Relaxed structures: SnGeSi2O8

The Si and Ge atoms of SnGeSi2O8 were arranged in different patterns on the sites that they share. All patterns used one cell of 24 atoms with 6 of these sites, and the atoms and the lattice relaxed.

SnGeSi2O8 (P2/m), relaxed in PBE (VASP):
{"group": "P2/m", "cell": {"a": 5.777, "b": 6.291, "c": 6.975, "beta": 114.46}, "sites": [["Ge", "1d", 0.5, 0, 0], ["Ge", "1g", 0.5, 0, 0.5], ["O", "2k", 0, 0.2793, 0.5], ["O", "2l", 0.5, 0.2891, 0.5], ["O", "2m", 0.1387, 0, 0.3009], ["O", "2m", 0.332, 0, 0.6881], ["O", "2n", 0.0855, 0.5, 0.1759], ["O", "2n", 0.4108, 0.5, 0.826], ["O", "4o", 0.2424, 0.1953, 0.0062], ["Si", "1a", 0, 0, 0], ["Si", "1c", 0, 0, 0.5], ["Si", "2n", 0.248, 0.5, 0.0015], ["Sn", "2n", 0.2473, 0.5, 0.5007]]}
